Monoclinic Mg4I3Br5 from first principles

Mg4I3Br5 was built from MgBr2 (P-3m1) by replacing 37.5% of the Br by I in an ordered pattern.

Structure relaxed by PBE+D3(BJ) in the program VASP. Also run on that structure: the hybrid PBE0@PBE (GPAW). Relaxed separately: the machine-learned potential PET-OMAD-S+D3(BJ).

Computing times, on virtual CPUs of a shared server
Method | k-points | One run
PBE+D3(BJ) (VASP) | 4×4×4 | not given
r2SCAN+rVV10 (VASP) | 4×4×4 | not given
PBE0@PBE (GPAW) | 3×2×2 | 90 s on 4 CPUs
PET-OMAD-S+D3(BJ) | n/a | under 1 s on 1 CPU
One run is the wall time to compute the 12-atom cell from scratch, at fixed geometry with those k-points, plus any analysis of its bands, orbitals and charges, which differs between methods.

Spin-orbit coupling is left out of the properties listed below, though the crystal holds I. The formation energy's elemental references include the Br2 molecule and the I2 molecule.

{"space_group": "Cm (No. 8)", "abc_angstrom": [13.565, 7.884, 6.585], "angles": [90, 92.37, 90], "sites": [["Mg", "2a", 0.0022, 0, 0.9947], ["Mg", "2a", 0.4999, 0, 0.0008], ["Mg", "4b", 0.2488, 0.2467, 0.9951], ["Br", "4b", 0.0881, 0.2492, 0.2191], ["I", "2a", 0.8386, 0, 0.2587], ["I", "2a", 0.3378, 0, 0.2667], ["Br", "4b", 0.4122, 0.2493, 0.7764], ["I", "2a", 0.6605, 0, 0.73], ["Br", "2a", 0.1627, 0, 0.768]]}

At 0 K, PBE+D3(BJ) finds no imaginary vibration at the zone centre. Its PBE+D3(BJ) energy of mixing from MgBr2 and MgI2 in the P-3m1 structure is +12 meV/atom.

Band gap (eV): PBE+D3(BJ) gives 3.66, PBE0@PBE gives 5.40
Formation energy (eV/atom): PBE+D3(BJ) gives −1.585, PET-OMAD-S+D3(BJ) gives −1.630
Volume per atom (Å³): PBE+D3(BJ) gives 29.32, PET-OMAD-S+D3(BJ) gives 27.37
Mean static permittivity: PBE+D3(BJ) gives 6.7

In PBE+D3(BJ) the gap is direct in this ordered cell; the valence edge is mainly I p; the conduction edge is mainly Mg s and Br s.